Relaxed structures from a DFT study of Ag on Zr's site in ZrO2 (P21/c)

They can include metastable forms and reference structures, such as a clean host or a free molecule. Learned potentials proposed many of the starting structures, and made any amorphous part.

A periodic cell (AgO48Zr23, net moment 1 μB), relaxed in HSE06:
72
Lattice="6.0144 -5.2253 -5.2696 6.0144 5.2253 -5.2696 3.4302 0 10.5104" pbc="T T T"
O 8.528 0.909 -7.095
Zr 10.223 -0.265 -6.783
Zr 7.306 -2.85 -6.395
Zr 7.353 2.412 -6.363
O 9.024 -1.732 -5.998
O 10.926 1.275 -5.425
O 11.372 -1.273 -5.1
O 6.22 -1.214 -5.15
O 6.234 4.089 -5.044
O 8.046 -3.427 -4.474
O 8.101 1.747 -4.45
Zr 9.84 2.799 -4.204
Zr 9.846 -2.392 -4.133
Zr 6.921 0.22 -3.743
Zr 12.081 0.214 -3.747
O 8.65 -0.875 -3.419
O 5.384 -3.978 -2.802
O 5.351 1.271 -2.771
O 10.507 1.337 -2.784
O 5.805 -1.393 -2.53
O 10.971 -1.342 -2.492
O 5.683 3.742 -2.403
O 7.748 -4.287 -1.879
O 12.83 0.909 -1.878
O 2.535 0.892 -1.836
O 7.677 0.878 -1.826
Zr 4.231 -0.23 -1.549
Zr 9.394 -0.224 -1.533
Zr 14.563 -0.17 -1.521
Zr 6.469 -2.824 -1.132
Zr 6.487 2.35 -1.082
O 3.061 -1.737 -0.792
O 8.195 -1.731 -0.815
O 8.188 3.53 -0.805
O 4.913 1.263 -0.118
O 10.072 1.273 -0.14
O 5.395 -1.283 0.104
O 10.521 -1.274 0.12
O 7.266 -3.548 0.727
O 7.253 1.714 0.806
O 12.414 1.694 0.766
Zr 8.96 -2.396 1.074
Zr 8.954 2.845 1.109
Zr 6.054 0.211 1.522
Zr 11.196 0.224 1.521
O 7.751 -0.917 1.831
O 2.718 -0.845 1.817
Ag 0.998 0.104 1.762
O 7.767 4.325 1.845
O 12.866 -0.926 1.86
O 9.665 -3.897 2.424
O 4.505 1.341 2.505
O 9.634 1.348 2.489
O 10.07 -1.338 2.738
O 4.942 -1.347 2.751
O 10.095 3.892 2.777
O 6.825 0.908 3.408
Zr 8.528 -0.208 3.729
Zr 3.446 -0.243 3.758
Zr 5.635 -2.849 4.163
Zr 5.66 2.401 4.164
O 7.289 -1.666 4.476
O 7.375 3.531 4.486
O 9.096 -3.784 4.943
O 4.085 1.263 5.105
O 9.22 1.328 5.118
O 4.514 -1.281 5.396
O 6.406 1.719 6.048
Zr 8.139 -2.429 6.311
Zr 8.114 2.858 6.383
Zr 5.227 0.214 6.781
O 6.905 -0.931 7.102

A periodic cell (AgO48Zr23, charge +1), relaxed in DD-RSH-CAM:
72
Lattice="6.0144 -5.2253 -5.2696 6.0144 5.2253 -5.2696 3.4302 0 10.5104" pbc="T T T"
O 8.561 0.906 -7.104
Zr 10.198 -0.265 -6.758
Zr 7.371 2.405 -6.38
O 9.007 -1.766 -5.964
O 10.928 1.277 -5.438
O 11.339 -1.294 -5.132
O 6.207 -1.208 -5.137
O 6.226 4.135 -5.044
O 8.12 1.715 -4.484
O 7.99 -3.638 -4.421
Zr 9.833 2.778 -4.202
Zr 9.803 -2.424 -4.124
Zr 12.085 0.201 -3.765
Zr 6.917 0.234 -3.734
O 8.601 -0.934 -3.403
O 5.419 -3.946 -2.823
O 10.51 1.315 -2.805
O 5.376 1.382 -2.749
O 10.941 -1.361 -2.514
O 5.773 -1.348 -2.508
O 5.883 3.917 -2.477
O 7.712 -4.316 -1.857
O 2.53 0.914 -1.854
O 7.7 0.899 -1.858
O 12.827 0.926 -1.919
Zr 4.211 -0.214 -1.534
Zr 9.399 -0.227 -1.541
Zr 14.549 -0.152 -1.538
Zr 6.457 -2.772 -1.108
Zr 6.529 2.357 -1.068
O 3.052 -1.717 -0.77
O 8.185 -1.716 -0.795
O 8.199 3.537 -0.767
O 10.095 1.266 -0.155
O 4.937 1.251 -0.113
O 5.383 -1.299 0.121
O 10.515 -1.275 0.124
O 7.273 -3.562 0.7
O 12.424 1.673 0.748
O 7.281 1.681 0.765
Zr 8.955 -2.395 1.081
Zr 8.965 2.844 1.12
Zr 6.062 0.215 1.52
Zr 11.214 0.212 1.51
Ag 0.979 0.103 1.803
O 12.905 -0.955 1.917
O 2.665 -0.88 1.874
O 7.74 -0.939 1.856
O 7.747 4.301 1.856
O 9.674 -3.899 2.417
O 4.506 1.32 2.504
O 9.679 1.331 2.474
O 4.903 -1.36 2.755
O 10.066 -1.351 2.751
O 10.074 3.882 2.789
O 6.849 0.94 3.37
Zr 8.524 -0.21 3.723
Zr 3.462 -0.251 3.788
Zr 10.709 -2.865 4.12
Zr 5.639 -2.859 4.157
Zr 5.664 2.401 4.152
O 7.266 -1.636 4.495
O 7.36 3.562 4.503
O 9.055 -3.751 4.907
O 4.105 1.267 5.097
O 9.234 1.343 5.11
O 4.507 -1.277 5.41
O 6.431 1.712 6.013
Zr 8.118 -2.402 6.295
Zr 8.119 2.873 6.343
Zr 5.241 0.229 6.774
O 6.896 -0.92 7.119

A periodic cell (AgO48Zr23, net moment 1 μB), relaxed in DD-RSH-CAM:
72
Lattice="6.0144 -5.2253 -5.2696 6.0144 5.2253 -5.2696 3.4302 0 10.5104" pbc="T T T"
O 8.526 0.918 -7.116
Zr 10.196 -0.27 -6.772
Zr 7.353 2.407 -6.364
O 9.003 -1.72 -5.953
O 10.937 1.277 -5.433
O 11.378 -1.252 -5.076
O 6.213 -1.217 -5.149
O 6.196 4.066 -5.013
O 8.124 -3.346 -4.534
O 8.124 1.714 -4.48
Zr 9.837 2.801 -4.203
Zr 9.917 -2.347 -4.1
Zr 6.936 0.209 -3.754
Zr 12.103 0.237 -3.74
O 8.661 -0.89 -3.392
O 5.388 -3.989 -2.806
O 5.372 1.237 -2.788
O 10.527 1.343 -2.788
O 5.793 -1.404 -2.528
O 10.978 -1.33 -2.471
O 5.582 3.675 -2.347
O 7.761 -4.268 -1.926
O 2.539 0.911 -1.862
O 7.699 0.899 -1.857
O 12.852 0.938 -1.891
Zr 4.225 -0.234 -1.556
Zr 9.392 -0.218 -1.526
Zr 14.557 -0.181 -1.498
Zr 6.464 -2.829 -1.143
Zr 6.491 2.334 -1.092
O 3.047 -1.721 -0.778
O 8.179 -1.713 -0.801
O 8.17 3.548 -0.784
O 10.09 1.279 -0.151
O 4.94 1.256 -0.127
O 5.386 -1.292 0.105
O 10.5 -1.269 0.126
O 7.278 -3.558 0.705
O 12.429 1.678 0.746
O 7.266 1.696 0.792
Zr 8.947 -2.391 1.066
Zr 8.941 2.851 1.114
Zr 6.063 0.209 1.516
Zr 11.201 0.234 1.512
O 2.694 -0.879 1.842
O 7.742 -0.93 1.849
Ag 0.977 0.059 1.795
O 12.836 -0.945 1.882
O 7.758 4.313 1.877
O 9.678 -3.89 2.406
O 4.528 1.351 2.493
O 9.645 1.35 2.476
O 10.055 -1.336 2.738
O 4.939 -1.342 2.761
O 10.076 3.892 2.798
O 6.84 0.926 3.389
Zr 8.517 -0.203 3.734
Zr 3.432 -0.245 3.751
Zr 10.718 -2.832 4.059
Zr 5.644 -2.84 4.16
Zr 5.666 2.397 4.17
O 7.287 -1.652 4.494
O 7.343 3.555 4.519
O 9.123 -3.773 4.923
O 4.097 1.261 5.089
O 9.23 1.323 5.11
O 4.491 -1.28 5.403
O 6.412 1.693 6.028
Zr 8.144 -2.439 6.309
Zr 8.098 2.848 6.401
Zr 5.231 0.208 6.771
O 6.894 -0.948 7.113
